Relaxed structures: PdPtCu2O4

A uniaxial stress strained PdPtCu2O4 along [001]. Positive strain is tensile. Indices refer to the conventional cell of the ordered crystal (P2/m). The atoms and the rest of the lattice relaxed, so that the only stress is the imposed one.

PdPtCu2O4 (P2/m), relaxed in PBEsol (VASP):
{"group": "P2/m", "cell": {"a": 5.028, "b": 2.909, "c": 6.206, "beta": 105.71}, "sites": [["Cu", "1a", 0, 0, 0], ["Cu", "1e", 0.5, 0.5, 0], ["O", "2m", 0.3949, 0, 0.1797], ["O", "2n", 0.1107, 0.5, 0.8271], ["Pd", "1f", 0, 0.5, 0.5], ["Pt", "1g", 0.5, 0, 0.5]]}

PdPtCu2O4 (P2/m), relaxed in BEEF-vdW (VASP):
{"group": "P2/m", "cell": {"a": 5.195, "b": 3.001, "c": 6.293, "beta": 105.97}, "sites": [["Cu", "1a", 0, 0, 0], ["Cu", "1e", 0.5, 0.5, 0], ["O", "2m", 0.3961, 0, 0.1807], ["O", "2n", 0.1121, 0.5, 0.8298], ["Pd", "1f", 0, 0.5, 0.5], ["Pt", "1g", 0.5, 0, 0.5]]}

PdPtCu2O4 (P2/m), relaxed in LDA (Quantum ESPRESSO):
{"group": "P2/m", "cell": {"a": 4.962, "b": 2.87, "c": 6.165, "beta": 105.59}, "sites": [["Cu", "1a", 0, 0, 0], ["Cu", "1e", 0.5, 0.5, 0], ["O", "2m", 0.3952, 0, 0.1797], ["O", "2n", 0.1113, 0.5, 0.8285], ["Pd", "1f", 0, 0.5, 0.5], ["Pt", "1g", 0.5, 0, 0.5]]}

PdPtCu2O4 (P2/m), -1% uniaxial strain along [001], relaxed in r2SCAN (VASP):
{"group": "P2/m", "cell": {"a": 5.08, "b": 2.929, "c": 6.158, "beta": 104.91}, "sites": [["Cu", "1a", 0, 0, 0], ["Cu", "1e", 0.5, 0.5, 0], ["O", "2m", 0.3948, 0, 0.1777], ["O", "2n", 0.1116, 0.5, 0.8297], ["Pd", "1f", 0, 0.5, 0.5], ["Pt", "1g", 0.5, 0, 0.5]]}

PdPtCu2O4 (P2/m), -1% uniaxial strain along [001], relaxed in PBEsol (VASP):
{"group": "P2/m", "cell": {"a": 5.04, "b": 2.918, "c": 6.142, "beta": 104.95}, "sites": [["Cu", "1a", 0, 0, 0], ["Cu", "1e", 0.5, 0.5, 0], ["O", "2m", 0.3943, 0, 0.1783], ["O", "2n", 0.1111, 0.5, 0.828], ["Pd", "1f", 0, 0.5, 0.5], ["Pt", "1g", 0.5, 0, 0.5]]}

PdPtCu2O4 (P2/m), -2% uniaxial strain along [001], relaxed in r2SCAN (VASP):
{"group": "P2/m", "cell": {"a": 5.168, "b": 2.89, "c": 6.097, "beta": 103.14}, "sites": [["Cu", "1a", 0, 0, 0], ["Cu", "1e", 0.5, 0.5, 0], ["O", "2m", 0.3981, 0, 0.1772], ["O", "2n", 0.1067, 0.5, 0.8288], ["Pd", "1f", 0, 0.5, 0.5], ["Pt", "1g", 0.5, 0, 0.5]]}

PdPtCu2O4 (P2/m), -2% uniaxial strain along [001], relaxed in PBEsol (VASP):
{"group": "P2/m", "cell": {"a": 5.059, "b": 2.923, "c": 6.08, "beta": 104.15}, "sites": [["Cu", "1a", 0, 0, 0], ["Cu", "1e", 0.5, 0.5, 0], ["O", "2m", 0.3935, 0, 0.177], ["O", "2n", 0.1117, 0.5, 0.8288], ["Pd", "1f", 0, 0.5, 0.5], ["Pt", "1g", 0.5, 0, 0.5]]}

PdPtCu2O4 (P2/m), -3% uniaxial strain along [001], relaxed in r2SCAN (VASP) (doubtful: two programs disagree under PBEsol):
{"group": "P2/m", "cell": {"a": 5.264, "b": 2.859, "c": 6.035, "beta": 101.46}, "sites": [["Cu", "1a", 0, 0, 0], ["Cu", "1e", 0.5, 0.5, 0], ["O", "2m", 0.3992, 0, 0.1765], ["O", "2n", 0.104, 0.5, 0.8282], ["Pd", "1f", 0, 0.5, 0.5], ["Pt", "1g", 0.5, 0, 0.5]]}

PdPtCu2O4 (P2/m), -3% uniaxial strain along [001], relaxed in PBEsol (VASP) (doubtful: two programs disagree under PBEsol):
{"group": "P2/m", "cell": {"a": 5.084, "b": 2.925, "c": 6.016, "beta": 103.23}, "sites": [["Cu", "1a", 0, 0, 0], ["Cu", "1e", 0.5, 0.5, 0], ["O", "2m", 0.3925, 0, 0.1758], ["O", "2n", 0.1122, 0.5, 0.8295], ["Pd", "1f", 0, 0.5, 0.5], ["Pt", "1g", 0.5, 0, 0.5]]}

PdPtCu2O4 (P2/m), -3% uniaxial strain along [001], relaxed in BEEF-vdW (VASP):
{"group": "P2/m", "cell": {"a": 5.299, "b": 2.989, "c": 6.102, "beta": 103.02}, "sites": [["Cu", "1a", 0, 0, 0], ["Cu", "1e", 0.5, 0.5, 0], ["O", "2m", 0.3963, 0, 0.1772], ["O", "2n", 0.1109, 0.5, 0.831], ["Pd", "1f", 0, 0.5, 0.5], ["Pt", "1g", 0.5, 0, 0.5]]}

PdPtCu2O4 (P2/m), -3% uniaxial strain along [001], relaxed in LDA (Quantum ESPRESSO):
{"group": "P2/m", "cell": {"a": 5.029, "b": 2.877, "c": 5.978, "beta": 102.84}, "sites": [["Cu", "1a", 0, 0, 0], ["Cu", "1e", 0.5, 0.5, 0], ["O", "2m", 0.3936, 0, 0.1761], ["O", "2n", 0.1121, 0.5, 0.8305], ["Pd", "1f", 0, 0.5, 0.5], ["Pt", "1g", 0.5, 0, 0.5]]}

PdPtCu2O4 (P2/m), -3% uniaxial strain along [001], other dimensions held, relaxed in r2SCAN (VASP):
{"group": "P2/m", "cell": {"a": 5.05, "b": 2.927, "c": 6.033, "beta": 105.33}, "sites": [["Cu", "1a", 0, 0, 0], ["Cu", "1e", 0.5, 0.5, 0], ["O", "2m", 0.3923, 0, 0.1737], ["O", "2n", 0.1129, 0.5, 0.8315], ["Pd", "1f", 0, 0.5, 0.5], ["Pt", "1g", 0.5, 0, 0.5]]}

PdPtCu2O4 (P2/m), -3% uniaxial strain along [001], other dimensions held, relaxed in PBEsol (VASP):
{"group": "P2/m", "cell": {"a": 5.02, "b": 2.908, "c": 6.017, "beta": 105.22}, "sites": [["Cu", "1a", 0, 0, 0], ["Cu", "1e", 0.5, 0.5, 0], ["O", "2m", 0.392, 0, 0.1743], ["O", "2n", 0.1121, 0.5, 0.83], ["Pd", "1f", 0, 0.5, 0.5], ["Pt", "1g", 0.5, 0, 0.5]]}
